Relaxed structures: La4Mn3FeSi4

Biaxial strain was applied to La4Mn3FeSi4 in the (001) plane. Positive strain is tensile. Indices refer to the conventional cell of the ordered crystal (Pmm2). The atoms and the rest of the lattice relaxed, so that the only stress is the imposed one.

La4Mn3FeSi4 (Pmm2), -3% biaxial strain in the (001) plane, spin-polarized, relaxed in PBEsol (Quantum ESPRESSO):
{"group": "Pmm2", "cell": {"a": 3.913, "b": 7.785, "c": 7.641}, "sites": [["Fe", "1b", 0, 0.5, 0.9889], ["La", "1c", 0.5, 0, 0.6671], ["La", "1d", 0.5, 0.5, 0.6873], ["La", "2g", 0, 0.2626, 0.3207], ["Mn", "1a", 0, 0, 0.0121], ["Mn", "2h", 0.5, 0.2335, 0.0007], ["Si", "1c", 0.5, 0, 0.1954], ["Si", "1d", 0.5, 0.5, 0.1426], ["Si", "2g", 0, 0.2474, 0.8318]]}

La4Mn3FeSi4 (Pmm2), -1.5% biaxial strain in the (001) plane, spin-polarized, relaxed in PBEsol (Quantum ESPRESSO):
{"group": "Pmm2", "cell": {"a": 3.973, "b": 7.906, "c": 7.46}, "sites": [["Fe", "1b", 0, 0.5, 0.9903], ["La", "1c", 0.5, 0, 0.6691], ["La", "1d", 0.5, 0.5, 0.6864], ["La", "2g", 0, 0.2622, 0.3195], ["Mn", "1a", 0, 0, 0.0115], ["Mn", "2h", 0.5, 0.2337, 0.0005], ["Si", "1c", 0.5, 0, 0.1963], ["Si", "1d", 0.5, 0.5, 0.1447], ["Si", "2g", 0, 0.2491, 0.8309]]}

La4Mn3FeSi4 (Pmm2), +1.5% biaxial strain in the (001) plane, spin-polarized, relaxed in PBEsol (Quantum ESPRESSO):
{"group": "Pmm2", "cell": {"a": 4.094, "b": 8.147, "c": 7.118}, "sites": [["Fe", "1b", 0, 0.5, 0.994], ["La", "1c", 0.5, 0, 0.6777], ["La", "1d", 0.5, 0.5, 0.6859], ["La", "2g", 0, 0.2593, 0.3161], ["Mn", "1a", 0, 0, 0.0082], ["Mn", "2h", 0.5, 0.2385, 0.9995], ["Si", "1c", 0.5, 0, 0.1883], ["Si", "1d", 0.5, 0.5, 0.152], ["Si", "2g", 0, 0.2515, 0.8314]]}

La4Mn3FeSi4 (Pmm2), +3% biaxial strain in the (001) plane, spin-polarized, relaxed in PBEsol (Quantum ESPRESSO):
{"group": "Pmm2", "cell": {"a": 4.155, "b": 8.267, "c": 6.952}, "sites": [["Fe", "1b", 0, 0.5, 0.9961], ["La", "1c", 0.5, 0, 0.6828], ["La", "1d", 0.5, 0.5, 0.6851], ["La", "2g", 0, 0.2569, 0.3153], ["Mn", "1a", 0, 0, 0.0055], ["Mn", "2h", 0.5, 0.2429, 0.9996], ["Si", "1c", 0.5, 0, 0.1789], ["Si", "1d", 0.5, 0.5, 0.1566], ["Si", "2g", 0, 0.2523, 0.8326]]}

La4Mn3FeSi4 (Pmm2), +3% biaxial strain in the (001) plane, other dimensions held, spin-polarized, relaxed in PBEsol (Quantum ESPRESSO):
{"group": "Pmm2", "cell": {"a": 4.155, "b": 8.267, "c": 7.296}, "sites": [["Fe", "1b", 0, 0.5, 0.9949], ["La", "1c", 0.5, 0, 0.6878], ["La", "1d", 0.5, 0.5, 0.6944], ["La", "2g", 0, 0.2579, 0.3069], ["Mn", "1a", 0, 0, 0.007], ["Mn", "2h", 0.5, 0.2392, 0.9994], ["Si", "1c", 0.5, 0, 0.1806], ["Si", "1d", 0.5, 0.5, 0.1488], ["Si", "2g", 0, 0.2519, 0.8369]]}
